Relaxed structures: BeSiN2

One point defect at a time was put into BeSiN2: Si vacancy; Be-on-Si antisite. The perfect cell has 32 atoms. Its lattice was held, and the atoms relaxed.

A neutral Si vacancy in BeSiN2 (I-42d), 32-atom cell, relaxed in r2SCAN (VASP):
{"group": "I-4", "cell": {"a": 5.734, "c": 16.242}, "sites": [["Be", "4e", 0, 0, 0.257], ["Be", "4f", 0, 0.5, 0.0135], ["Be", "8g", 0.2364, 0.2453, 0.8717], ["N", "8g", 0.0001, 0.2383, 0.8041], ["N", "8g", 0.0027, 0.6457, 0.5757], ["N", "8g", 0.0043, 0.2407, 0.0648], ["N", "8g", 0.0057, 0.7469, 0.3168], ["Si", "2a", 0, 0, 0], ["Si", "2c", 0, 0.5, 0.25], ["Si", "2d", 0, 0.5, 0.75], ["Si", "8g", 0.2315, 0.7538, 0.8718]]}

A neutral Si vacancy in BeSiN2 (I-42d), 32-atom cell, relaxed in PBEsol (VASP):
{"group": "I-4", "cell": {"a": 5.728, "c": 16.266}, "sites": [["Be", "4e", 0, 0, 0.2576], ["Be", "4f", 0, 0.5, 0.0139], ["Be", "8g", 0.2361, 0.2452, 0.8715], ["N", "8g", 0.0013, 0.2366, 0.8039], ["N", "8g", 0.0028, 0.2416, 0.0649], ["N", "8g", 0.0035, 0.641, 0.5763], ["N", "8g", 0.0042, 0.7478, 0.317], ["Si", "2a", 0, 0, 0], ["Si", "2c", 0, 0.5, 0.25], ["Si", "2d", 0, 0.5, 0.75], ["Si", "8g", 0.2313, 0.7539, 0.8717]]}

A neutral Be-on-Si antisite in BeSiN2 (I-42d), 32-atom cell, relaxed in r2SCAN (VASP):
{"group": "I-4", "cell": {"a": 5.734, "c": 16.242}, "sites": [["Be", "2b", 0, 0, 0.5], ["Be", "4e", 0, 0, 0.25], ["Be", "4f", 0, 0.5, 0.0019], ["Be", "8g", 0.2486, 0.7506, 0.6241], ["N", "8g", 0.0024, 0.7509, 0.5645], ["N", "8g", 0.0024, 0.7472, 0.3123], ["N", "8g", 0.0041, 0.7486, 0.8119], ["N", "8g", 0.0042, 0.2473, 0.0624], ["Si", "2a", 0, 0, 0], ["Si", "2c", 0, 0.5, 0.25], ["Si", "2d", 0, 0.5, 0.75], ["Si", "8g", 0.2462, 0.2486, 0.6241]]}

A neutral Be-on-Si antisite in BeSiN2 (I-42d), 32-atom cell, relaxed in PBEsol (VASP):
{"group": "I-4", "cell": {"a": 5.728, "c": 16.266}, "sites": [["Be", "2b", 0, 0, 0.5], ["Be", "4e", 0, 0, 0.25], ["Be", "4f", 0, 0.5, 0.0014], ["Be", "8g", 0.2492, 0.7503, 0.6241], ["N", "8g", 0.001, 0.7486, 0.3124], ["N", "8g", 0.0027, 0.2485, 0.0624], ["N", "8g", 0.0031, 0.7496, 0.8121], ["N", "8g", 0.0036, 0.7504, 0.5638], ["Si", "2a", 0, 0, 0], ["Si", "2c", 0, 0.5, 0.25], ["Si", "2d", 0, 0.5, 0.75], ["Si", "8g", 0.2456, 0.2482, 0.6237]]}
